Ru5Co2MnNi2 (P4/mmm)

Ru5Co2MnNi2 was derived from Fe5Co2PtNi2 (P4/mmm; itself made from CoFe by substitution) by replacing Pt by Mn, then replacing Fe by Ru.

We optimised the atoms and lattice with plane-wave PBEsol in VASP, keeping the symmetry.

Computing times, on virtual CPUs of a shared server
Method | k-points | One run
PBEsol (VASP) | 10×10×2 | 2.4 min on 12 CPUs
One run is the wall time to compute the 10-atom cell from scratch, at fixed geometry with those k-points, plus any analysis of its bands, orbitals and charges, which differs between methods.

A machine-learned potential finds that this structure, once disturbed, distorts and gains at least 162 meV per atom. The density of states is a broadened average over interpolated bands, and can be 20% or more from the value at the Fermi level itself. The formation energy's elemental references include antiferromagnetic fcc Mn. The spins were started parallel, and another order may lie lower.

{"space_group": "P4/mmm (No. 123)", "abc_angstrom": [2.954, 2.954, 13.888], "angles": [90, 90, 90], "sites": [["Ru", "2g", 0, 0, 0.1027], ["Ru", "2g", 0, 0, 0.3029], ["Ru", "1b", 0, 0, 0.5], ["Co", "2h", 0.5, 0.5, 0.2083], ["Ni", "2h", 0.5, 0.5, 0.4021], ["Mn", "1c", 0.5, 0.5, 0]]}

Formation energy (eV/atom): PBEsol gives 0.273
Spin moment per atom (μB): PBEsol gives 0.62
Volume per atom (Å³): PBEsol gives 12.12
Density of states at E_F (states/eV per atom): PBEsol gives 1.43

It has no band gap in PBEsol, and the states at the Fermi level are mainly Ru d and Co d. Local-orbital PBE in the program CP2K has no result, as it didn't converge within the allowed steps. The machine-learned potential MACE-MPA-0 has no result, as it relaxes the crystal to another structure.

In PBEsol it is unstable against its elements.